MgLaScO4 (P4/nmm)

MgLaScO4 was modelled from MgLa2O4 (I4/mmm) by making a 2 + 2 superlattice of La and Sc (001) planes (on the ordered crystal's own axes).

How was it computed?
Structure relaxed by r2SCAN in the program VASP. Relaxed separately: PBEsol (VASP) and the machine-learned potential MACE-MPA-0.

Computing times, on virtual CPUs of a shared server
Method | k-points | One run
r2SCAN (VASP) | 7×7×2 | 6 min on 2 CPUs
PBEsol (VASP) | 7×7×2 | 4.3 min on 1 CPU
MACE-MPA-0 | n/a | under 1 s on 1 CPU
One run is the wall time to compute the 14-atom cell from scratch, at fixed geometry with those k-points, plus any analysis of its bands, orbitals and charges, which differs between methods.

A machine-learned potential finds that this structure, once disturbed, distorts and gains at least 108 meV per atom.

What does the calculation predict?
Band gap (eV): r2SCAN gives 2.59, PBEsol gives 2.13
Formation energy (eV/atom): r2SCAN gives −3.344, PBEsol gives −3.114, MACE-MPA-0 gives −3.143
Volume per atom (Å³): r2SCAN gives 12.20, PBEsol gives 12.06, MACE-MPA-0 gives 12.53
Harmonic-mean electron mass (m_e): r2SCAN gives 0.747, PBEsol gives 0.735
Harmonic-mean hole mass (m_e): r2SCAN gives 2.07, PBEsol gives 1.97

In r2SCAN the gap is indirect; the valence edge is mainly O p; the conduction edge is mainly La d and La f.

What is known of its stability?
At 0 K, MACE-MPA-0 finds it unstable, with imaginary vibration at the zone centre (down to 196i cm⁻¹).

Where are the atoms?
The crystal is tetragonal (P4/nmm). Its primitive cell in fractional coordinates:
a, b, c = 3.813, 3.813, 11.75 Å; α, β, γ = 90°, 90°, 90°
O 0 0.5 0.0225
O 0.5 0 0.4775
O 0.5 0 0.0225
O 0 0.5 0.4775
O 0.5 0.5 0.3037
O 0 0 0.8283
O 0 0 0.1963
O 0.5 0.5 0.6717
Mg 0 0 0.0264
Mg 0.5 0.5 0.4736
Sc 0.5 0.5 0.1427
Sc 0 0 0.3573
La 0 0 0.6284
La 0.5 0.5 0.8716

Mg has 6 O at 1.91 to 2.33 Å.